Relaxed structures: PtPdTe2S2

One point defect at a time was put into PtPdTe2S2: S vacancy (next to 2 Pd and 1 Pt); S-on-Te antisite (9-fold site). The perfect cell has 24 atoms. Its lattice was held, and the atoms relaxed.

A neutral S vacancy (next to 2 Pd and 1 Pt) in PtPdTe2S2 (Pm), 24-atom cell, relaxed in PBE+D3(BJ) (VASP):
23
Lattice="-4.6942 0 6.6234 4.7441 0 6.6597 -4.7192 7.6545 -0.0182" pbc="T T T"
S -3.489 5.754 1.092
Te -1.271 0.061 2.164
Te -1.271 3.767 2.164
Pt -4.643 5.742 3.277
Pt 0.081 1.914 3.384
S 1.267 0.012 4.317
S -3.423 3.877 4.424
Te -1.348 5.659 5.495
Te -6.067 5.822 5.477
Te -1.431 1.914 5.736
Pd -4.567 3.866 6.598
Pd -9.287 7.616 6.58
Pd 0.139 0.002 6.654
Pd 0.139 3.825 6.654
S -3.464 5.728 7.734
S 1.277 1.914 7.791
Te -1.36 0.037 8.887
Te -1.36 3.79 8.887
Pt -4.618 5.74 9.919
Pt 0.154 1.914 9.968
S -3.427 3.816 10.94
S -3.398 7.604 11.065
Te -1.202 1.914 12.22

A neutral S-on-Te antisite (9-fold site) in PtPdTe2S2 (Pm), 24-atom cell, relaxed in PBE+D3(BJ) (VASP):
24
Lattice="-4.6942 0 6.6234 4.7441 0 6.6597 -4.7192 7.6545 -0.0182" pbc="T T T"
S -3.513 5.762 1.154
Te -1.385 3.856 2.229
Te -1.381 0 2.31
Pt -4.664 5.719 3.338
Pt 0.055 1.936 3.357
S -3.501 3.736 4.296
S 1.192 0 4.495
Te -1.295 5.815 5.503
Te -1.318 1.943 5.603
Te -6.037 5.712 5.584
Pd -4.604 3.773 6.631
Pd 0.115 3.881 6.65
Pd -4.565 0 6.661
Pd 0.114 0 6.716
S 1.292 1.973 7.73
S -3.427 5.681 7.712
S -3.488 1.892 7.796
S -1.019 0 8.855
Te -1.36 3.798 8.871
Pt 0.115 1.84 9.882
Pt -4.604 5.815 9.864
S 1.429 0 10.897
S -3.477 3.919 10.937
Te -1.27 1.84 12.145
